Relaxed structures: ZnMoO4

In ZnMoO4, one Zn atom in 4 was replaced by Ti or Pd. All runs used one cell of 24 atoms, in which the atoms and the lattice relaxed.

Ti substituting for Zn in ZnMoO4 (P2/c), 1 in 4, spin-polarized, relaxed in HSE06:
24
Lattice="-4.6283 0 -4.8999 4.6846 0 -4.9364 4.6565 -5.7373 -0.0182" pbc="T T T"
Mo 2.377 -3.884 -8.616
Zn -0.011 -1 -8.587
O 3.63 -5.064 -7.769
O 3.412 -2.233 -7.678
O 1.364 -3.441 -7.131
O 1.173 -0.695 -6.892
Ti 4.692 -4.695 -6.166
Mo 2.382 -1.795 -6.195
O 3.459 -3.617 -5.364
O 3.537 -0.76 -5.404
O -1.103 -0.695 -5.404
O -1.293 -3.441 -5.164
O 1.428 -2.299 -4.668
O 5.971 -2.233 -4.654
O 5.754 -5.064 -4.563
O 1.127 -4.96 -4.508
Mo 2.349 -3.944 -3.698
Zn 0.081 -1 -3.708
O 3.572 -4.96 -2.888
O 3.271 -2.299 -2.728
O 1.24 -3.617 -2.032
O 1.162 -0.76 -1.992
Zn 4.664 -4.598 -1.248
Mo 2.316 -1.795 -1.2

Ti substituting for Zn in ZnMoO4 (P2/c), 1 in 4, spin-polarized, relaxed in PBEsol:
24
Lattice="-4.6185 0 -4.9138 4.6511 0 -4.928 4.6348 -5.6666 -0.0071" pbc="T T T"
Mo 2.346 -3.83 -8.615
Zn 0.018 -1.012 -8.621
O 3.57 -4.939 -7.784
O 3.342 -2.217 -7.713
O 1.326 -3.416 -7.071
O 1.111 -0.637 -6.875
Ti 4.655 -4.682 -6.158
Mo 2.325 -1.79 -6.167
O 3.528 -0.717 -5.399
O -1.07 -0.637 -5.427
O 3.408 -3.52 -5.309
O -1.285 -3.416 -5.232
O 1.353 -2.255 -4.614
O 5.968 -2.217 -4.603
O 1.119 -4.974 -4.451
O 5.741 -4.939 -4.532
Mo 2.33 -3.883 -3.694
Zn 0.023 -1.012 -3.681
O 3.541 -4.974 -2.938
O 3.306 -2.255 -2.775
O 1.251 -3.52 -2.08
O 1.132 -0.717 -1.989
Zn 4.639 -4.65 -1.237
Mo 2.334 -1.79 -1.222

Ti substituting for Zn in ZnMoO4 (P2/c), 1 in 4, spin-polarized, relaxed in r2SCAN:
24
Lattice="-4.637 0 -4.9275 4.6662 0 -4.9384 4.6516 -5.6997 -0.0054" pbc="T T T"
Mo 2.351 -3.868 -8.635
Zn -0.014 -1 -8.621
O 3.6 -5.022 -7.788
O 3.385 -2.219 -7.708
O 1.332 -3.432 -7.131
O 1.139 -0.675 -6.92
Ti 4.67 -4.693 -6.172
Mo 2.365 -1.78 -6.193
O 3.431 -3.575 -5.367
O -1.103 -0.675 -5.412
O 3.532 -0.72 -5.4
O -1.296 -3.432 -5.202
O 1.389 -2.27 -4.655
O 5.74 -5.022 -4.556
O 5.955 -2.219 -4.635
O 1.102 -4.953 -4.507
Mo 2.337 -3.921 -3.702
Zn 0.051 -1 -3.712
O 3.571 -4.953 -2.898
O 3.285 -2.27 -2.75
O 1.242 -3.575 -2.037
O 1.141 -0.72 -2.005
Zn 4.655 -4.621 -1.239
Mo 2.308 -1.78 -1.212

Ti substituting for Zn in ZnMoO4 (P2/c), 1 in 4, spin-polarized, relaxed in r2SCAN+D3(BJ)-ATM:
24
Lattice="-4.6296 0 -4.922 4.6546 0 -4.929 4.6421 -5.6829 -0.0035" pbc="T T T"
Mo 2.343 -3.856 -8.621
Zn -0.019 -0.997 -8.608
O 3.588 -5.013 -7.774
O 3.377 -2.214 -7.695
O 1.323 -3.42 -7.118
O 1.134 -0.669 -6.91
Ti 4.658 -4.679 -6.16
Mo 2.357 -1.774 -6.182
O 3.422 -3.56 -5.358
O -1.102 -0.669 -5.404
O 3.523 -0.713 -5.391
O -1.291 -3.42 -5.195
O 1.381 -2.264 -4.645
O 5.938 -2.214 -4.625
O 5.727 -5.013 -4.547
O 1.098 -4.944 -4.499
Mo 2.33 -3.912 -3.696
Zn 0.05 -0.997 -3.705
O 3.563 -4.944 -2.893
O 3.28 -2.264 -2.747
O 1.239 -3.56 -2.034
O 1.138 -0.713 -2.001
Zn 4.645 -4.612 -1.235
Mo 2.304 -1.774 -1.21

Pd substituting for Zn in ZnMoO4 (P2/c), 1 in 4, spin-polarized, relaxed in HSE06:
24
Lattice="-4.716 0 -4.8842 4.7369 0 -4.8868 4.7264 -5.8174 -0.0013" pbc="T T T"
Mo 2.381 -3.989 -8.55
Zn 0.01 -1.152 -8.58
O 3.562 -5.091 -7.875
O 3.402 -2.307 -7.609
O 1.384 -3.514 -7.033
O 1.206 -0.769 -6.906
Pd 4.739 -4.881 -6.108
Mo 2.394 -1.818 -6.108
O 3.567 -0.739 -5.375
O -1.18 -0.769 -5.308
O -1.357 -3.514 -5.18
O 3.379 -3.468 -5.158
O 1.362 -2.27 -4.612
O 6.077 -2.307 -4.608
O 1.189 -5.032 -4.425
O 5.917 -5.091 -4.342
Mo 2.371 -3.978 -3.665
Zn 0.016 -1.152 -3.634
O 3.553 -5.032 -2.904
O 3.38 -2.27 -2.717
O 1.363 -3.468 -2.172
O 1.175 -0.739 -1.954
Zn 4.729 -4.644 -1.223
Mo 2.348 -1.818 -1.222

Pd substituting for Zn in ZnMoO4 (P2/c), 1 in 4, spin-polarized, relaxed in PBEsol:
24
Lattice="-4.6564 0 -4.8979 4.6791 0 -4.9022 4.6677 -5.7369 -0.0021" pbc="T T T"
Mo 2.354 -3.909 -8.576
Zn 0.01 -1.064 -8.613
O 3.549 -5.05 -7.878
O 3.377 -2.273 -7.656
O 1.344 -3.466 -7.034
O 1.167 -0.723 -6.929
Pd 4.682 -4.836 -6.127
Mo 2.361 -1.807 -6.124
O 3.549 -0.696 -5.395
O -1.138 -0.723 -5.321
O -1.316 -3.466 -5.216
O 3.365 -3.443 -5.205
O 5.987 -2.273 -4.598
O 1.337 -2.241 -4.599
O 1.149 -4.998 -4.439
O 5.814 -5.05 -4.376
Mo 2.342 -3.919 -3.676
Zn 0.018 -1.064 -3.637
O 3.535 -4.998 -2.914
O 3.348 -2.241 -2.754
O 1.32 -3.443 -2.147
O 1.136 -0.696 -1.957
Zn 4.671 -4.658 -1.227
Mo 2.324 -1.807 -1.229

Pd substituting for Zn in ZnMoO4 (P2/c), 1 in 4, spin-polarized, relaxed in r2SCAN:
24
Lattice="-4.6998 0 -4.9158 4.6971 0 -4.8958 4.6985 -5.7754 0.01" pbc="T T T"
Mo 2.347 -3.963 -8.58
Zn -0.013 -1.09 -8.625
O 3.541 -5.086 -7.898
O 3.382 -2.289 -7.644
O 1.345 -3.498 -7.045
O 1.169 -0.745 -6.946
Pd 4.697 -4.858 -6.122
Mo 2.363 -1.801 -6.128
O 3.549 -0.702 -5.392
O -1.172 -0.745 -5.318
O -1.348 -3.498 -5.22
O 3.363 -3.447 -5.183
O 6.012 -2.289 -4.601
O 1.331 -2.248 -4.615
O 1.156 -5.024 -4.442
O 5.853 -5.086 -4.347
Mo 2.348 -3.956 -3.674
Zn 0.01 -1.09 -3.64
O 3.541 -5.024 -2.907
O 3.366 -2.248 -2.734
O 1.334 -3.447 -2.166
O 1.147 -0.702 -1.956
Zn 4.698 -4.669 -1.216
Mo 2.333 -1.801 -1.221

Pd substituting for Zn in ZnMoO4 (P2/c), 1 in 4, spin-polarized, relaxed in r2SCAN+D3(BJ)-ATM:
24
Lattice="-4.6904 0 -4.9094 4.6865 0 -4.8882 4.6885 -5.7595 0.0106" pbc="T T T"
Mo 2.341 -3.951 -8.568
Zn -0.014 -1.083 -8.614
O 3.533 -5.074 -7.884
O 3.376 -2.284 -7.633
O 1.339 -3.489 -7.033
O 1.165 -0.741 -6.939
Pd 4.686 -4.846 -6.113
Mo 2.357 -1.796 -6.118
O 3.541 -0.695 -5.384
O -1.169 -0.741 -5.308
O -1.344 -3.489 -5.214
O 3.357 -3.437 -5.175
O 5.996 -2.284 -4.593
O 1.325 -2.242 -4.607
O 1.152 -5.015 -4.435
O 5.839 -5.074 -4.341
Mo 2.343 -3.946 -3.669
Zn 0.009 -1.083 -3.633
O 3.534 -5.015 -2.902
O 3.361 -2.242 -2.731
O 1.329 -3.437 -2.162
O 1.144 -0.695 -1.953
Zn 4.688 -4.662 -1.214
Mo 2.329 -1.796 -1.219

Pd substituting for Zn in ZnMoO4 (P2/c), 1 in 4, spin-polarized, relaxed in HISS:
24
Lattice="-4.6957 0 -4.8667 4.7168 0 -4.8696 4.7063 -5.7746 -0.0015" pbc="T T T"
Zn 0.011 -1.145 -8.551
Mo 2.372 -3.962 -8.52
O 3.543 -5.057 -7.855
O 3.388 -2.291 -7.582
O 1.381 -3.492 -7.006
O 1.206 -0.765 -6.88
Pd 4.719 -4.84 -6.087
Mo 2.384 -1.804 -6.086
O 3.55 -0.733 -5.362
O -1.179 -0.765 -5.29
O -1.354 -3.492 -5.164
O 3.362 -3.439 -5.137
O 6.051 -2.291 -4.591
O 1.355 -2.249 -4.596
O 1.187 -4.994 -4.406
O 5.896 -5.057 -4.319
Mo 2.361 -3.947 -3.652
Zn 0.015 -1.145 -3.619
O 3.535 -4.994 -2.898
O 3.367 -2.249 -2.708
O 1.361 -3.439 -2.167
O 1.173 -0.733 -1.942
Zn 4.709 -4.61 -1.219
Mo 2.338 -1.804 -1.218
